Relaxed structures: YSc2Hf3N6

Films of YSc2Hf3N6 with (010) faces were cut to different thicknesses. Each has the bulk's composition, and bare surfaces. Indices refer to the conventional cell of the ordered crystal (C2/m). On the hexagonal axes of the simpler crystal in which Sc and Y aren't told apart, (010) is of the type {11-20}. The in-plane lattice was held at the bulk's, and all atoms relaxed.

The (010) surface of YSc2Hf3N6 (C2/m), 4.8 Å film, relaxed in r2SCAN:
12
Lattice="5.6202 0.0009 0 -1.8544 5.2765 0 0 0 16.2927" pbc="T T F"
Sc 0 0 6.608
N 3.606 1.324 6.596
Hf 1.883 2.639 6.614
N 0.16 3.954 6.596
Hf 2.81 0 8.146
N 1.006 1.305 8.146
Y -0.927 2.638 8.146
N 2.76 3.972 8.146
Sc 0 0 9.685
N 3.606 1.324 9.697
Hf 1.883 2.639 9.679
N 0.16 3.954 9.697

The (010) surface of YSc2Hf3N6 (C2/m), 4.8 Å film, relaxed in PBEsol:
12
Lattice="5.5839 0 0 -1.8432 5.2433 0 0 0 16.2927" pbc="T T F"
Sc 0 0 6.642
N 3.591 1.311 6.58
Hf 1.87 2.622 6.641
N 0.149 3.932 6.58
Hf 2.792 0 8.146
N 0.997 1.298 8.146
Y -0.922 2.622 8.146
N 2.744 3.945 8.146
Sc 0 0 9.651
N 3.591 1.311 9.712
Hf 1.87 2.622 9.651
N 0.149 3.932 9.712

The (010) surface of YSc2Hf3N6 (C2/m), 9.6 Å film, relaxed in r2SCAN:
24
Lattice="5.6202 0.0009 0 -1.8544 5.2765 0 0 0 21.1052" pbc="T T F"
Sc 0 0 6.58
N 3.623 1.314 6.586
Hf 1.883 2.639 6.649
N 0.143 3.964 6.586
Hf 2.81 0 8.011
N 1.015 1.304 8.08
Y -0.927 2.638 8.085
N 2.751 3.974 8.08
Sc 0 0 9.74
N 3.698 1.286 9.796
Hf 1.883 2.639 9.789
N 0.067 3.991 9.796
Hf 2.81 0 11.316
N 0.995 1.353 11.309
N 2.771 3.925 11.309
Sc -0.927 2.638 11.365
Y 0 0 13.02
N 3.678 1.335 13.026
N 0.088 3.942 13.026
Hf 1.883 2.639 13.094
Hf 2.81 0 14.456
N 1.07 1.325 14.519
Sc -0.927 2.638 14.526
N 2.695 3.952 14.519

The (010) surface of YSc2Hf3N6 (C2/m), 9.6 Å film, relaxed in PBEsol:
24
Lattice="5.5839 0 0 -1.8432 5.2433 0 0 0 21.1052" pbc="T T F"
Sc 0 0 6.636
N 3.603 1.305 6.598
N 0.138 3.938 6.598
Hf 1.87 2.622 6.684
Hf 2.792 0 8.049
N 0.998 1.291 8.092
Y -0.922 2.622 8.11
N 2.742 3.953 8.092
Sc 0 0 9.755
N 3.682 1.277 9.798
Hf 1.87 2.622 9.791
N 0.059 3.966 9.798
Hf 2.792 0 11.314
N 0.981 1.344 11.307
Sc -0.922 2.622 11.35
N 2.76 3.899 11.307
Y 0 0 12.996
N 3.664 1.331 13.013
N 0.077 3.912 13.013
Hf 1.87 2.622 13.056
Hf 2.792 0 14.421
N 1.06 1.316 14.507
Sc -0.922 2.622 14.469
N 2.681 3.927 14.507

The (010) surface of YSc2Hf3N6 (C2/m), 14.4 Å film, relaxed in r2SCAN:
36
Lattice="5.6202 0.0009 0 -1.8544 5.2765 0 0 0 25.9178" pbc="T T F"
Sc 0 0 6.599
N 3.624 1.312 6.561
Hf 1.883 2.639 6.646
N 0.142 3.965 6.561
Hf 2.81 0 7.985
N 1.01 1.297 8.059
Y -0.927 2.638 8.061
N 2.756 3.981 8.059
Sc 0 0 9.719
Hf 1.883 2.639 9.743
N 3.703 1.287 9.795
N 0.063 3.991 9.795
Hf 2.81 0 11.298
N 0.995 1.36 11.316
Sc -0.927 2.638 11.325
N 2.771 3.917 11.316
Y 0 0 12.959
N 3.675 1.342 12.959
Hf 1.883 2.639 12.959
N 0.091 3.935 12.959
Hf 2.81 0 14.62
N 0.995 1.36 14.602
Sc -0.927 2.638 14.593
N 2.771 3.917 14.602
N 3.703 1.287 16.123
N 0.063 3.991 16.123
Sc 0 0 16.199
Hf 1.883 2.639 16.174
Hf 2.81 0 17.933
N 1.01 1.297 17.859
Y -0.927 2.638 17.857
N 2.756 3.981 17.859
Sc 0 0 19.319
Hf 1.883 2.639 19.271
N 3.624 1.312 19.356
N 0.142 3.965 19.356

The (010) surface of YSc2Hf3N6 (C2/m), 14.4 Å film, relaxed in PBEsol:
36
Lattice="5.5839 0 0 -1.8432 5.2433 0 0 0 25.9178" pbc="T T F"
N 3.605 1.303 6.591
N 0.135 3.94 6.591
Sc 0 0 6.651
Hf 1.87 2.622 6.691
Hf 2.792 0 8.032
N 0.996 1.287 8.089
Y -0.922 2.622 8.098
N 2.744 3.957 8.089
Sc 0 0 9.743
N 3.684 1.278 9.811
Hf 1.87 2.622 9.763
N 0.057 3.965 9.811
Hf 2.792 0 11.315
N 0.982 1.35 11.325
Sc -0.922 2.622 11.336
N 2.759 3.893 11.325
Y 0 0 12.959
N 3.657 1.335 12.959
Hf 1.87 2.622 12.959
N 0.084 3.909 12.959
Hf 2.792 0 14.603
N 0.982 1.35 14.592
Sc -0.922 2.622 14.581
N 2.759 3.893 14.592
N 3.684 1.278 16.107
N 0.057 3.965 16.107
Sc 0 0 16.175
Hf 1.87 2.622 16.155
N 0.996 1.287 17.828
Y -0.922 2.622 17.82
N 2.744 3.957 17.828
Hf 2.792 0 17.885
Hf 1.87 2.622 19.227
Sc 0 0 19.267
N 3.605 1.303 19.327
N 0.135 3.94 19.327
